Relaxed structures: ZnSe2

In ZnSe2, every Zn atom was replaced by Cd or Hg. Each began in the structure of ZnSe2, and the atoms and the lattice relaxed within its symmetry.

ZnSe2 (Fm-3m), relaxed in OFR2 (VASP):
{"group": "Fm-3m", "cell": {"a": 6.31}, "sites": [["Se", "8c", 0.25, 0.25, 0.25], ["Zn", "4a", 0, 0, 0]]}

ZnSe2 (Fm-3m), relaxed in rSCAN (GPAW):
{"group": "Fm-3m", "cell": {"a": 6.35}, "sites": [["Se", "8c", 0.25, 0.25, 0.25], ["Zn", "4a", 0, 0, 0]]}

CdSe2 (Fm-3m), unstable to distortion according to a learned potential, relaxed in r2SCAN (VASP):
{"group": "Fm-3m", "cell": {"a": 6.671}, "sites": [["Cd", "4a", 0, 0, 0], ["Se", "8c", 0.25, 0.25, 0.25]]}

CdSe2 (Fm-3m), unstable to distortion according to a learned potential, relaxed in PBEsol (GPAW):
{"group": "Fm-3m", "cell": {"a": 6.581}, "sites": [["Cd", "4a", 0, 0, 0], ["Se", "8c", 0.25, 0.25, 0.25]]}

CdSe2 (Fm-3m), unstable to distortion according to a learned potential, relaxed in OFR2 (VASP):
{"group": "Fm-3m", "cell": {"a": 6.608}, "sites": [["Cd", "4a", 0, 0, 0], ["Se", "8c", 0.25, 0.25, 0.25]]}

CdSe2 (Fm-3m), unstable to distortion according to a learned potential, relaxed in rSCAN (GPAW):
{"group": "Fm-3m", "cell": {"a": 6.659}, "sites": [["Cd", "4a", 0, 0, 0], ["Se", "8c", 0.25, 0.25, 0.25]]}

HgSe2 (Fm-3m), unstable to distortion according to a learned potential, relaxed in r2SCAN (VASP):
{"group": "Fm-3m", "cell": {"a": 6.745}, "sites": [["Hg", "4a", 0, 0, 0], ["Se", "8c", 0.25, 0.25, 0.25]]}

HgSe2 (Fm-3m), unstable to distortion according to a learned potential, relaxed in PBEsol (GPAW):
{"group": "Fm-3m", "cell": {"a": 6.662}, "sites": [["Hg", "4a", 0, 0, 0], ["Se", "8c", 0.25, 0.25, 0.25]]}

HgSe2 (Fm-3m), unstable to distortion according to a learned potential, relaxed in OFR2 (VASP):
{"group": "Fm-3m", "cell": {"a": 6.684}, "sites": [["Hg", "4a", 0, 0, 0], ["Se", "8c", 0.25, 0.25, 0.25]]}

HgSe2 (Fm-3m), unstable to distortion according to a learned potential, relaxed in rSCAN (GPAW):
{"group": "Fm-3m", "cell": {"a": 6.747}, "sites": [["Hg", "4a", 0, 0, 0], ["Se", "8c", 0.25, 0.25, 0.25]]}

HgSe2 (Fm-3m), held on the lattice of ZnSe2, relaxed in r2SCAN (VASP):
{"group": "Fm-3m", "cell": {"a": 6.354}, "sites": [["Hg", "4a", 0, 0, 0], ["Se", "8c", 0.25, 0.25, 0.25]]}

HgSe2 (Fm-3m), held on the lattice of ZnSe2, relaxed in PBEsol (GPAW):
{"group": "Fm-3m", "cell": {"a": 6.288}, "sites": [["Hg", "4a", 0, 0, 0], ["Se", "8c", 0.25, 0.25, 0.25]]}

HgSe2 (Fm-3m), held on the lattice of ZnSe2, relaxed in OFR2 (VASP):
{"group": "Fm-3m", "cell": {"a": 6.31}, "sites": [["Hg", "4a", 0, 0, 0], ["Se", "8c", 0.25, 0.25, 0.25]]}

HgSe2 (Fm-3m), held on the lattice of ZnSe2, relaxed in rSCAN (GPAW):
{"group": "Fm-3m", "cell": {"a": 6.35}, "sites": [["Hg", "4a", 0, 0, 0], ["Se", "8c", 0.25, 0.25, 0.25]]}
